Relaxed structures: ZrTiO4

In ZrTiO4, one O atom in 16 (next to 2 Zr) was replaced by N, S or Cl. All runs used one cell of 24 atoms, in which the atoms and the lattice relaxed.

ZrTiO4 (Pmc21), relaxed in PBE (Quantum ESPRESSO):
{"group": "Pmc2_1", "cell": {"a": 3.902, "b": 9.426, "c": 6.193}, "sites": [["O", "2a", 0, 0.0249, 0.7204], ["O", "2a", 0, 0.3525, 0.9899], ["O", "2b", 0.5, 0.1883, 0.0341], ["O", "2b", 0.5, 0.4981, 0.2536], ["Ti", "2b", 0.5, 0.3977, 0.0066], ["Zr", "2a", 0, 0.1236, 0.9953]]}

N substituting for O (next to 2 Zr) in ZrTiO4 (Pmc21), 1 in 16, spin-polarized, relaxed in PBE (Quantum ESPRESSO):
24
Lattice="-3.9009 -0.002 -6.2034 3.9009 -0.002 -6.2034 0 -9.5295 -0.0034" pbc="T T T"
O 0 -0.132 -10.95
O 0 -3.379 -9.418
Zr 0 -1.226 -9.354
O -1.956 -1.842 -9.124
O 1.956 -1.842 -9.124
N 0 -9.384 -7.82
O -1.934 -4.775 -7.799
O 1.934 -4.775 -7.799
O 0 -6.169 -6.31
Ti -1.959 -5.73 -6.211
Ti 1.959 -5.73 -6.211
Zr 0 -8.298 -6.111
O -1.968 -7.686 -5.922
O 1.968 -7.686 -5.922
O -1.954 -4.756 -4.704
O 1.954 -4.756 -4.704
O 0 -0.194 -4.741
O 0 -3.379 -3.186
Ti -1.947 -3.805 -3.112
Ti 1.947 -3.805 -3.112
Zr 0 -1.202 -3.075
O 0 -9.369 -1.647
O 0 -6.159 -0.154
Zr 0 -8.321 -0.007

S substituting for O (next to 2 Zr) in ZrTiO4 (Pmc21), 1 in 16, relaxed in PBE (Quantum ESPRESSO):
24
Lattice="-3.8874 -0.0837 -6.0248 3.8874 -0.0837 -6.0248 0 -9.4033 -0.1265" pbc="T T T"
Zr 0 -8.453 -12.014
O 0 -9.109 -10.177
O 0 -3.379 -9.295
Zr 0 -1.335 -8.912
O -1.92 -4.952 -7.941
O 1.92 -4.952 -7.941
S 0 -1.167 -6.482
O -1.932 -7.76 -6.265
O 1.932 -7.76 -6.265
Ti -1.953 -5.763 -6.336
Ti 1.953 -5.763 -6.336
O 0 -6.159 -6.143
Zr 0 -8.243 -5.761
O -1.95 -4.597 -4.921
O 1.95 -4.597 -4.921
O 0 -8.75 -3.903
Ti -1.916 -3.726 -3.348
Ti 1.916 -3.726 -3.348
O 0 -3.315 -3.17
O -1.926 -1.728 -3.249
O 1.926 -1.728 -3.249
Zr 0 -1.126 -2.864
O 0 -0.472 -1.031
O 0 -6.122 -0.192

Cl substituting for O (next to 2 Zr) in ZrTiO4 (Pmc21), 1 in 16, spin-polarized, relaxed in PBE (Quantum ESPRESSO):
24
Lattice="-3.9474 -0.1696 -6.1637 3.9474 -0.1696 -6.1637 0 -9.3044 -0.2609" pbc="T T T"
Zr 0 -8.518 -12.477
O 0 -9.234 -10.655
O 0 -3.417 -9.753
Zr 0 -1.504 -9.221
O -1.923 -4.914 -8.126
O 1.923 -4.914 -8.126
Cl 0 -1.271 -6.704
O -1.943 -7.815 -6.559
O 1.943 -7.815 -6.559
Ti -2.01 -5.761 -6.52
Ti 2.01 -5.761 -6.52
O 0 -6.158 -6.262
Zr 0 -8.132 -6.011
O -2 -4.68 -5.05
O 2 -4.68 -5.05
O 0 -8.818 -4.209
Ti -1.929 -3.742 -3.485
Ti 1.929 -3.742 -3.485
O 0 -3.295 -3.423
O -1.956 -1.739 -3.143
O 1.956 -1.739 -3.143
Zr 0 -1.193 -2.869
O 0 -0.473 -1.059
O 0 -6.07 -0.326
